Relaxed structures: RbYCr2O6

In RbYCr2O6, the spins of the Cr atoms were started parallel, alternating in sign from one plane of Cr to the next, or absent. The atoms, the lattice and the sizes of the moments relaxed in each state.

RbYCr2O6 (P4/mmm), spins ferromagnetic, unstable to distortion according to a learned potential, relaxed in PBE:
{"group": "P4/mmm", "cell": {"a": 3.896, "c": 7.424}, "sites": [["Cr", "2h", 0.5, 0.5, 0.2508], ["O", "1c", 0.5, 0.5, 0], ["O", "1d", 0.5, 0.5, 0.5], ["O", "4i", 0, 0.5, 0.2149], ["Rb", "1b", 0, 0, 0.5], ["Y", "1a", 0, 0, 0]]}

RbYCr2O6 (P4/mmm), spins alternating (001) planes, relaxed in PBE:
{"group": "P4/mmm", "cell": {"a": 3.841, "c": 7.568}, "sites": [["Cr", "2h", 0.5, 0.5, 0.2508], ["O", "1c", 0.5, 0.5, 0], ["O", "1d", 0.5, 0.5, 0.5], ["O", "4i", 0, 0.5, 0.2207], ["Rb", "1b", 0, 0, 0.5], ["Y", "1a", 0, 0, 0]]}

RbYCr2O6 (started in P4/mmm), spins alternating (100) planes, relaxed in PBE:
{"group": "Pmmm", "cell": {"a": 3.933, "b": 7.396, "c": 7.728}, "sites": [["Cr", "2o", 0.5, 0.2509, 0], ["Cr", "2p", 0.5, 0.2508, 0.5], ["O", "1b", 0.5, 0, 0], ["O", "1d", 0.5, 0, 0.5], ["O", "1f", 0.5, 0.5, 0], ["O", "1h", 0.5, 0.5, 0.5], ["O", "2m", 0, 0.2123, 0], ["O", "2n", 0, 0.2124, 0.5], ["O", "4v", 0.5, 0.2204, 0.2499], ["Rb", "2r", 0, 0.5, 0.25], ["Y", "2q", 0, 0, 0.2497]]}

RbYCr2O6 (P4/mmm), spins alternating (110) planes, relaxed in PBE:
{"group": "P4/mmm", "cell": {"a": 3.895, "c": 7.388}, "sites": [["Cr", "2h", 0.5, 0.5, 0.2504], ["O", "1c", 0.5, 0.5, 0], ["O", "1d", 0.5, 0.5, 0.5], ["O", "4i", 0, 0.5, 0.2172], ["Rb", "1b", 0, 0, 0.5], ["Y", "1a", 0, 0, 0]]}

RbYCr2O6 (P4/mmm), no spin, relaxed in PBE:
{"group": "P4/mmm", "cell": {"a": 3.828, "c": 7.484}, "sites": [["Cr", "2h", 0.5, 0.5, 0.2541], ["O", "1c", 0.5, 0.5, 0], ["O", "1d", 0.5, 0.5, 0.5], ["O", "4i", 0, 0.5, 0.2241], ["Rb", "1b", 0, 0, 0.5], ["Y", "1a", 0, 0, 0]]}
